Relaxed structures: VTaC2

The amount of Hf in VTaC2 was varied, by putting it in place of one Ta atom in cells of 28 and 16 atoms. In each cell the atoms and the lattice relaxed.

Hf substituting for Ta in VTaC2 (R-3m), 14.3% Hf, relaxed in PBE (VASP):
{"group": "R-3", "cell": {"a": 8.161, "c": 14.931}, "sites": [["C", "6c", 0, 0, 0.2454], ["C", "18f", 0.0474, 0.8094, 0.4208], ["C", "18f", 0.0489, 0.8066, 0.9118], ["Hf", "3a", 0, 0, 0], ["Ta", "18f", 0.0477, 0.8102, 0.6667], ["V", "3b", 0, 0, 0.5], ["V", "18f", 0.0498, 0.8099, 0.1669]]}

Hf substituting for Ta in VTaC2 (R-3m), 25% Hf, relaxed in PBE (VASP):
{"group": "R-3m", "cell": {"a": 6.177, "c": 14.966}, "sites": [["C", "6c", 0, 0, 0.2458], ["C", "18h", 0.0046, 0.5023, 0.245], ["Hf", "3a", 0, 0, 0], ["Ta", "9e", 0, 0.5, 0], ["V", "3b", 0, 0, 0.5], ["V", "9d", 0, 0.5, 0.5]]}
